Trigonal Mg4CuAg2 from first principles

This crystal was modelled from Mg4PdAg2 (R-3m) by replacing Pd by Cu.

Method
We optimised the atoms and lattice with plane-wave r2SCAN in our DFT code, keeping the symmetry. For comparison we relaxed it with PBEsol (our DFT code) and the machine-learned potential SevenNet-0.

Computing times, on virtual CPUs of a shared AMD EPYC server
Method | k-points | One run
r2SCAN (our DFT code) | 10×10×10 | 97 s on 1 CPU
PBEsol (our DFT code) | 10×10×10 | 57 s on 1 CPU
r2SCAN+SOC (our DFT code) | 10×10×10 | 1.8 min on 2 CPUs
TASK (VASP) | 10×10×10 | not given
HSEsol+SOC (our DFT code) | 8×8×8 | 3.3 min on 16 CPUs
HSE06 (our DFT code) | 8×8×8 | 50 s on 8 CPUs
SevenNet-0 | n/a | under 1 s on 1 CPU
One run is the wall time to compute the 7-atom cell from scratch, at fixed geometry with those k-points, plus any analysis of its bands, orbitals and charges, which differs between methods.

The resistivity is only the part that phonons cause in a perfect, ordered crystal, by the Boltzmann equation with harmonic phonons and no thermal expansion. In tests, half of 74 compounds measured 1.1 to 2 times r2SCAN's value, or 1.2 to 2.1 times PBEsol's, in part from their defects. A quarter measured more, carbides often several times as much, and a few about a third less than was computed. The mean over directions is the inverse of the mean conductivity, and is near a polycrystal's value.

Structure
The crystal is trigonal (R-3m). Its primitive cell in extended XYZ format, in Å:
7
Lattice="-2.2886 3.9639 0 2.2886 3.9639 0 -2.2886 -1.3213 -7.3231" pbc="T T T"
Mg 0 2.643 -4.542
Mg -2.289 3.964 -2.781
Mg -2.289 1.321 -6.337
Mg 0 5.285 -0.986
Cu 0 0 0
Ag 0 2.643 -1.735
Ag -2.289 3.964 -5.588

Stability
At 0 K, r2SCAN finds no imaginary vibration in a supercell of 448 atoms.

Properties
Property | Method and value
Formation energy (eV/atom) | r2SCAN gives −0.088, PBEsol gives −0.110, SevenNet-0 gives −0.116
Volume per atom (Å³) | r2SCAN gives 18.98, PBEsol gives 18.71, SevenNet-0 gives 19.45
Resistivity from phonons at 300 K (mean over directions), in μΩ cm | r2SCAN gives 6.66, PBEsol gives 6.51
Bulk modulus (GPa) | PBEsol gives 59, SevenNet-0 gives 49

It has no band gap in r2SCAN. It has none in HSEsol+SOC or HSE06 either.